Relaxed structures: CuAlSe2

In CuAlSe2, one Cu atom in 10 was replaced by Zn or Cd. All runs used one cell of 40 atoms, in which the atoms and the lattice relaxed.

Zn substituting for Cu in CuAlSe2 (I-42d), 1 in 10, relaxed in r2SCAN:
{"group": "I-4", "cell": {"a": 12.58, "c": 11.107}, "sites": [["Al", "2a", 0, 0, 0], ["Al", "2d", 0, 0.5, 0.75], ["Al", "8g", 0.1, 0.3031, 0.5025], ["Al", "8g", 0.1018, 0.7987, 0.2468], ["Cu", "2c", 0, 0.5, 0.25], ["Cu", "8g", 0.0991, 0.799, 0.7511], ["Cu", "8g", 0.1007, 0.2995, 0.0002], ["Se", "8g", 0.0496, 0.65, 0.1242], ["Se", "8g", 0.0502, 0.6491, 0.6258], ["Se", "8g", 0.0503, 0.1548, 0.3721], ["Se", "8g", 0.0504, 0.1489, 0.8757], ["Se", "8g", 0.2488, 0.2494, 0.6255], ["Zn", "2b", 0, 0, 0.5]]}

Zn substituting for Cu in CuAlSe2 (I-42d), 1 in 10, relaxed in PBEsol:
{"group": "I-4", "cell": {"a": 12.486, "c": 11.094}, "sites": [["Al", "2a", 0, 0, 0], ["Al", "2d", 0, 0.5, 0.75], ["Al", "8g", 0.1002, 0.3031, 0.5029], ["Al", "8g", 0.1024, 0.7989, 0.2467], ["Cu", "2c", 0, 0.5, 0.25], ["Cu", "8g", 0.0988, 0.799, 0.7507], ["Cu", "8g", 0.1004, 0.2996, 0.0004], ["Se", "8g", 0.0477, 0.6489, 0.1245], ["Se", "8g", 0.0492, 0.1512, 0.8759], ["Se", "8g", 0.0514, 0.1532, 0.3718], ["Se", "8g", 0.0523, 0.6501, 0.6255], ["Se", "8g", 0.2486, 0.2492, 0.1256], ["Zn", "2b", 0, 0, 0.5]]}

Zn substituting for Cu in CuAlSe2 (I-42d), 1 in 10, relaxed in r2SCAN+D3(BJ)-ATM:
{"group": "I-4", "cell": {"a": 12.498, "c": 11.069}, "sites": [["Al", "2a", 0, 0, 0], ["Al", "2d", 0, 0.5, 0.75], ["Al", "8g", 0.1002, 0.3029, 0.5027], ["Al", "8g", 0.1022, 0.799, 0.2471], ["Cu", "2c", 0, 0.5, 0.25], ["Cu", "8g", 0.099, 0.7989, 0.7508], ["Cu", "8g", 0.1002, 0.2996, 0.0003], ["Se", "8g", 0.0498, 0.6499, 0.1246], ["Se", "8g", 0.0502, 0.1493, 0.8757], ["Se", "8g", 0.0503, 0.1543, 0.3724], ["Se", "8g", 0.0504, 0.6492, 0.6254], ["Se", "8g", 0.2495, 0.2497, 0.6254], ["Zn", "2b", 0, 0, 0.5]]}

Cd substituting for Cu in CuAlSe2 (I-42d), 1 in 10, relaxed in r2SCAN:
{"group": "I-4", "cell": {"a": 12.639, "c": 11.128}, "sites": [["Al", "2a", 0, 0, 0], ["Al", "2d", 0, 0.5, 0.75], ["Al", "8g", 0.0988, 0.3047, 0.5024], ["Al", "8g", 0.1025, 0.7969, 0.2449], ["Cd", "2b", 0, 0, 0.5], ["Cu", "2c", 0, 0.5, 0.25], ["Cu", "8g", 0.099, 0.7959, 0.7551], ["Cu", "8g", 0.1017, 0.2988, 0.9995], ["Se", "8g", 0.0482, 0.6493, 0.1225], ["Se", "8g", 0.0506, 0.6491, 0.6263], ["Se", "8g", 0.0512, 0.1484, 0.8758], ["Se", "8g", 0.054, 0.1638, 0.363], ["Se", "8g", 0.247, 0.2485, 0.6238]]}

Cd substituting for Cu in CuAlSe2 (I-42d), 1 in 10, relaxed in PBEsol:
{"group": "I-4", "cell": {"a": 12.54, "c": 11.116}, "sites": [["Al", "2a", 0, 0, 0], ["Al", "2d", 0, 0.5, 0.75], ["Al", "8g", 0.0988, 0.3048, 0.5025], ["Al", "8g", 0.1031, 0.7971, 0.2448], ["Cd", "2b", 0, 0, 0.5], ["Cu", "2c", 0, 0.5, 0.25], ["Cu", "8g", 0.0989, 0.7957, 0.7549], ["Cu", "8g", 0.1013, 0.299, 0.9997], ["Se", "8g", 0.0463, 0.6482, 0.123], ["Se", "8g", 0.0498, 0.1507, 0.8761], ["Se", "8g", 0.0529, 0.65, 0.6261], ["Se", "8g", 0.055, 0.1619, 0.3628], ["Se", "8g", 0.2494, 0.2498, 0.6235]]}

Cd substituting for Cu in CuAlSe2 (I-42d), 1 in 10, relaxed in r2SCAN+D3(BJ)-ATM:
{"group": "I-4", "cell": {"a": 12.577, "c": 11.084}, "sites": [["Al", "2a", 0, 0, 0], ["Al", "2d", 0, 0.5, 0.75], ["Al", "8g", 0.0987, 0.3047, 0.5024], ["Al", "8g", 0.1025, 0.7968, 0.2448], ["Cd", "2b", 0, 0, 0.5], ["Cu", "2c", 0, 0.5, 0.25], ["Cu", "8g", 0.0989, 0.7958, 0.7552], ["Cu", "8g", 0.1018, 0.2988, 0.9996], ["Se", "8g", 0.048, 0.6492, 0.1224], ["Se", "8g", 0.0509, 0.6492, 0.6263], ["Se", "8g", 0.0511, 0.1486, 0.8759], ["Se", "8g", 0.0542, 0.1637, 0.3627], ["Se", "8g", 0.2472, 0.2486, 0.6237]]}
